Computed properties of In2ScAlO6 (P4/mmm)

This crystal was derived from La2ScAlO6 (P4/mmm; itself made from LaAlO3 by substitution) by replacing La by In.

The geometry is from PBEsol (Quantum ESPRESSO, 90 Ry cutoff) under symmetry constraints. Values from the machine-learned potential MACE-MPA-0 follow a separate relaxation.

Computing times, on virtual CPUs of a shared server
Method | k-points | One run
PBEsol (Quantum ESPRESSO) | 8×8×4 | 2.7 min on 8 CPUs
revTPSS (VASP) | 8×8×4 | not given
MACE-MPA-0 | n/a | under 1 s on 1 CPU
One run is the wall time to compute the 10-atom cell from scratch, at fixed geometry with those k-points, plus any analysis of its bands, orbitals and charges, which differs between methods.

A machine-learned potential finds that this structure, once disturbed, distorts and gains at least 551 meV per atom. The density of states is a broadened average over interpolated bands, and can be 20% or more from the value at the Fermi level itself.

Property | Method and value
Formation energy (eV/atom) | PBEsol gives −1.842, MACE-MPA-0 gives −1.982
Volume per atom (Å³) | PBEsol gives 11.39, MACE-MPA-0 gives 12.01
Density of states at E_F (states/eV per atom) | PBEsol gives 0.37

It has no band gap in PBEsol, and the states at the Fermi level are mainly O p.

At 0 K, MACE-MPA-0 finds it unstable, with imaginary vibration at the zone centre (down to 275i cm⁻¹).

The crystal is tetragonal (P4/mmm). Its primitive cell in extended XYZ format, in Å:
10
Lattice="3.8642 0 0 0 3.8642 0 0 0 7.6263" pbc="T T T"
O 1.932 0 0
O 0 1.932 0
O 0 0 1.784
O 1.932 0 3.813
O 0 1.932 3.813
O 0 0 5.842
Al 0 0 0
Sc 0 0 3.813
In 1.932 1.932 1.782
In 1.932 1.932 5.844